Monoclinic YH2S2Cl from first principles

This crystal was modelled from LuH2O2Cl (P21/m) by replacing O by S, then replacing Lu by Y.

Our DFT code relaxed the cell in r2SCAN, with our DFT code's soft PAW datasets, plane waves to 500 eV, Gaussian smearing of 0.02 eV. That geometry also served for the hybrid HSE06 (VASP). A copy was also relaxed with PBEsol (our DFT code).

Computing times, on virtual CPUs of a shared AMD EPYC server
Method | k-points | One run
r2SCAN (our DFT code) | 4×7×4 | 48 s on 1 CPU
PBEsol (our DFT code) | 4×7×4 | 23 s on 1 CPU
DD-RSH-CAM (VASP) | 2×4×2 | not given
HSE06 (VASP) | 2×4×2 | not given
One run is the wall time to compute the 12-atom cell from scratch, at fixed geometry with those k-points, plus any analysis of its bands, orbitals and charges, which differs between methods. One run of DD-RSH-CAM (VASP) leaves out the run for its permittivity.

The formation energy's elemental references include the S8 molecule.

Band gap (eV): r2SCAN gives 2.71, HSE06 gives 3.39, PBEsol gives 2.05
Formation energy (eV/atom): r2SCAN gives −1.349, PBEsol gives −1.223
Volume per atom (Å³): r2SCAN gives 19.01, PBEsol gives 17.93
Mean static permittivity: r2SCAN gives 6.9, PBEsol gives 8.5
Harmonic-mean electron mass (m_e): r2SCAN gives 0.823, PBEsol gives 0.752

In r2SCAN the gap is direct; the valence edge is mainly S p; the conduction edge is mainly Y d. The hybrid DD-RSH-CAM in the program VASP disagrees on the band gap, giving 4.38 eV. The machine-learned potential PET-MAD-S 1.6 has no result, as it relaxes the crystal to another structure.

At 0 K, r2SCAN finds no imaginary vibration at the zone centre, though PBEsol finds almost no stiffness against one strain.

The crystal is monoclinic (P21/m). Its primitive cell in fractional coordinates:
a, b, c = 8.008, 3.885, 7.551 Å; α, β, γ = 90°, 103.86°, 90°
H 0.1273 0.75 0.8441
H 0.8727 0.25 0.1559
H 0.6506 0.75 0.2336
H 0.3494 0.25 0.7664
S 0.0435 0.75 0.667
S 0.9565 0.25 0.333
S 0.5972 0.75 0.3891
S 0.4028 0.25 0.6109
Cl 0.7368 0.75 0.877
Cl 0.2632 0.25 0.123
Y 0.2243 0.75 0.3718
Y 0.7757 0.25 0.6282